ThRh2B2C (I4/mmm)

The starting structure is a calculated one from the Open Quantum Materials Database.

The geometry is from r2SCAN (our DFT code, 500 eV cutoff) under symmetry constraints. Values from PBEsol (our DFT code) and the machine-learned potential MACE-MPA-0 follow a separate relaxation.

Computing times, on virtual CPUs of a shared AMD EPYC server
Method | k-points | One run
r2SCAN (our DFT code) | 10×10×10 | 39 s on 1 CPU
r2SCAN (VASP) | 10×10×10 | not given
PBEsol (our DFT code) | 10×10×10 | 28 s on 1 CPU
MS-B86bl (VASP) | 10×10×10 | not given
r2SCAN+SOC (our DFT code) | 10×10×10 | 82 s on 2 CPUs
HSE06 (our DFT code) | 10×10×10 | 58 s on 8 CPUs
MACE-MPA-0 | n/a | under 1 s on 1 CPU
One run is the wall time to compute the 6-atom cell from scratch, at fixed geometry with those k-points, plus any analysis of its bands, orbitals and charges, which differs between methods.

The formation energy's elemental references include diamond-cubic C. The density of states is a broadened average over interpolated bands, and can be 20% or more from the value at the Fermi level itself.

The crystal is tetragonal (I4/mmm). Its primitive cell in JSON:
{"lattice_angstrom": [[-3.868, 0.0, 0.0], [0.0, -3.868, 0.0], [-1.934, -1.934, 5.1021]], "species": ["B", "B", "C", "Rh", "Rh", "Th"], "fractional": [[0.6486, 0.6486, 0.7029], [0.3514, 0.3514, 0.2971], [0.5, 0.5, 0.0], [0.75, 0.25, 0.5], [0.25, 0.75, 0.5], [0.0, 0.0, 0.0]]}

Property | r2SCAN | PBEsol | MACE-MPA-0
Formation energy (eV/atom) | −0.766 | −0.707 | −0.692
Volume per atom (Å³) | 12.72 | 12.48 | 12.94
Bulk modulus (GPa) | n/a | 237 | 193
Density of states at E_F (states/eV per atom) | 0.18 | 0.19 | n/a
Shear modulus (GPa) | n/a | 73 | 66
Debye temperature from elasticity (K) | n/a | 381 | 365
Highest phonon at Γ (cm⁻¹) | n/a | 1229 | 1038

It has no band gap in r2SCAN. It has none in HSE06 either.

At 0 K, PBEsol finds no imaginary vibration at the zone centre.